Relaxed structures: Sr2HfZrO6

Hydrostatic pressure was applied to Sr2HfZrO6. The atoms and the lattice relaxed at each pressure.

Sr2HfZrO6 (Pmm2), at 3 GPa, relaxed in PBEsol (VASP):
{"group": "Pmm2", "cell": {"a": 4.082, "b": 8.171, "c": 4.114}, "sites": [["Hf", "1b", 0, 0.5, 0.9176], ["O", "1a", 0, 0, 0.4327], ["O", "1b", 0, 0.5, 0.4287], ["O", "1c", 0.5, 0, 0.9614], ["O", "1d", 0.5, 0.5, 0.9439], ["O", "2g", 0, 0.2516, 0.951], ["Sr", "2h", 0.5, 0.2516, 0.387], ["Zr", "1a", 0, 0, 0.9197]]}

Sr2HfZrO6 (Pmm2), at 6 GPa, relaxed in PBEsol (VASP):
{"group": "Pmm2", "cell": {"a": 4.061, "b": 8.13, "c": 4.087}, "sites": [["Hf", "1b", 0, 0.5, 0.9179], ["O", "1a", 0, 0, 0.4315], ["O", "1b", 0, 0.5, 0.4272], ["O", "1c", 0.5, 0, 0.9601], ["O", "1d", 0.5, 0.5, 0.941], ["O", "2g", 0, 0.2515, 0.9483], ["Sr", "2h", 0.5, 0.2516, 0.3928], ["Zr", "1a", 0, 0, 0.9201]]}

Sr2HfZrO6 (Pmm2), at 9 GPa, relaxed in PBEsol (VASP):
{"group": "Pmm2", "cell": {"a": 4.041, "b": 8.09, "c": 4.065}, "sites": [["Hf", "1b", 0, 0.5, 0.9176], ["O", "1a", 0, 0, 0.4308], ["O", "1b", 0, 0.5, 0.426], ["O", "1c", 0.5, 0, 0.9608], ["O", "1d", 0.5, 0.5, 0.939], ["O", "2g", 0, 0.2515, 0.9466], ["Sr", "2h", 0.5, 0.2515, 0.3963], ["Zr", "1a", 0, 0, 0.92]]}

Sr2HfZrO6 (Pmm2), at 12 GPa, relaxed in PBEsol (VASP):
{"group": "Pmm2", "cell": {"a": 4.021, "b": 8.053, "c": 4.045}, "sites": [["Hf", "1b", 0, 0.5, 0.9171], ["O", "1a", 0, 0, 0.4302], ["O", "1b", 0, 0.5, 0.425], ["O", "1c", 0.5, 0, 0.9623], ["O", "1d", 0.5, 0.5, 0.9377], ["O", "2g", 0, 0.2514, 0.9452], ["Sr", "2h", 0.5, 0.2515, 0.3987], ["Zr", "1a", 0, 0, 0.9197]]}
